Relaxed structures: Al3B5N8

In Al3B5N8, every Al atom was replaced by Sc or In. Each began in the structure of Al3B5N8, and the atoms and the lattice relaxed within its symmetry.

Sc3B5N8 (Imm2), held on the lattice of Al3B5N8, relaxed in PBE+D3(BJ) (VASP):
{"group": "Imm2", "cell": {"a": 2.706, "b": 26.854, "c": 4.601}, "sites": [["B", "2b", 0, 0.5, 0.917], ["B", "4d", 0, 0.152, 0.9536], ["B", "4d", 0, 0.3701, 0.9685], ["N", "2a", 0, 0, 0.5082], ["N", "2b", 0, 0.5, 0.6315], ["N", "4d", 0, 0.1386, 0.3083], ["N", "4d", 0, 0.212, 0.9234], ["N", "4d", 0, 0.3666, 0.2893], ["Sc", "2a", 0, 0, 0.8939], ["Sc", "4d", 0, 0.2841, 0.0815]]}
